Relaxed structures: CuAsS

Films of CuAsS with (001) faces were cut to different thicknesses. Each has the bulk's composition, and bare surfaces. The in-plane lattice was held at the bulk's, and all atoms relaxed.

The (001) surface of CuAsS (Pnma), 5.4 Å film, relaxed in PBEsol:
12
Lattice="11.2536 0 0 0 3.7547 0 0 0 17.6742" pbc="T T F"
As 10.913 0.939 6.795
S 7.467 0.939 6.978
Cu 3.361 0.939 7.556
As 5.572 0.939 8.017
S 1.344 0.939 8.162
Cu 9.141 0.939 8.435
Cu 2.112 2.816 9.239
S 9.91 2.816 9.513
As 5.682 2.816 9.657
Cu 7.893 2.816 10.118
S 3.786 2.816 10.696
As 0.341 2.816 10.879

The (001) surface of CuAsS (Pnma), 8.0 Å film, relaxed in PBEsol:
18
Lattice="11.2536 0 0 0 3.7547 0 0 0 20.3521" pbc="T T F"
As 10.951 0.939 6.711
S 7.566 0.939 6.958
Cu 3.498 0.939 7.55
S 1.445 0.939 8.059
As 5.709 0.939 8.057
Cu 9.265 0.939 8.392
Cu 2.188 2.816 9.134
As 5.924 2.816 9.693
S 9.49 2.816 9.695
As 0.297 2.816 10.659
S 3.864 2.816 10.657
Cu 7.815 2.816 11.218
Cu 3.638 0.939 11.96
As 0.082 0.939 12.295
S 7.072 0.939 12.294
Cu 9.125 0.939 12.802
S 1.939 0.939 13.394
As 5.324 0.939 13.641

The (001) surface of CuAsS (Pnma), 10.7 Å film, relaxed in PBEsol:
24
Lattice="11.2536 0 0 0 3.7547 0 0 0 23.0301" pbc="T T F"
As 10.766 0.939 6.644
S 7.378 0.939 7.013
Cu 3.324 0.939 7.603
S 1.242 0.939 8.019
As 5.536 0.939 8.13
Cu 9.135 0.939 8.376
Cu 1.975 2.816 9.065
S 9.37 2.816 9.657
As 5.753 2.816 9.77
S 3.623 2.816 10.598
As 0.143 2.816 10.691
Cu 7.672 2.816 11.15
Cu 3.582 0.939 11.88
As 11.111 0.939 12.339
S 7.63 0.939 12.432
As 5.5 0.939 13.26
S 1.884 0.939 13.373
Cu 9.279 0.939 13.965
Cu 2.118 2.816 14.654
As 5.718 2.816 14.901
S 10.012 2.816 15.011
Cu 7.929 2.816 15.428
S 3.876 2.816 16.017
As 0.487 2.816 16.386
